Relaxed structures: Ni3Sn

One point defect at a time was put into Ni3Sn: Ni vacancy; Sn vacancy; Ni-on-Sn antisite. The perfect cell has 24 atoms. Its lattice was held, and the atoms relaxed.

A neutral Ni vacancy in Ni3Sn (P63/mmc), 24-atom cell, relaxed in PBE (VASP):
23
Lattice="5.3124 0 4.2581 -2.6562 4.6007 4.2581 -2.6562 -4.6007 4.2581" pbc="T T T"
Ni -1.278 -0.726 3.187
Ni 1.271 -0.735 3.19
Ni 0.012 1.459 3.19
Ni -1.418 -3.912 5.318
Sn -2.579 -1.527 5.326
Sn 2.579 -1.527 5.319
Ni -1.269 0.731 5.334
Ni 1.269 0.731 5.311
Ni 4.025 0.743 5.307
Ni -2.703 3.112 5.331
Sn 0 3.055 5.323
Sn 0.006 -3.031 7.382
Ni -4.04 -0.728 7.449
Ni 2.656 -3.103 7.452
Ni -1.271 -0.735 7.455
Ni 1.278 -0.726 7.458
Ni -0.012 1.459 7.455
Sn 2.656 1.54 7.452
Sn -2.662 1.57 7.521
Ni 1.384 3.873 7.454
Ni 0.046 -1.488 9.572
Ni -1.238 0.688 9.585
Ni 1.287 0.743 9.596

A neutral Sn vacancy in Ni3Sn (P63/mmc), 24-atom cell, spin-polarized, relaxed in PBE (VASP):
{"group": "R32", "cell": {"a": 9.201, "c": 12.774}, "sites": [["Ni", "9d", 0, 0.5111, 0], ["Ni", "9e", 0, 0.8248, 0.5], ["Ni", "18f", 0.0002, 0.83, 0.8361], ["Ni", "18f", 0.0083, 0.5116, 0.6667], ["Sn", "6c", 0, 0, 0.3331], ["Sn", "9e", 0, 0.3354, 0.5]]}

A neutral Ni-on-Sn antisite in Ni3Sn (P63/mmc), 24-atom cell, spin-polarized, relaxed in PBE (VASP):
{"group": "R32", "cell": {"a": 9.201, "c": 12.774}, "sites": [["Ni", "3a", 0, 0, 0], ["Ni", "9d", 0, 0.5114, 0], ["Ni", "9e", 0, 0.822, 0.5], ["Ni", "18f", 0.0013, 0.8332, 0.8356], ["Ni", "18f", 0.0104, 0.5119, 0.6666], ["Sn", "6c", 0, 0, 0.3352], ["Sn", "9e", 0, 0.3338, 0.5]]}
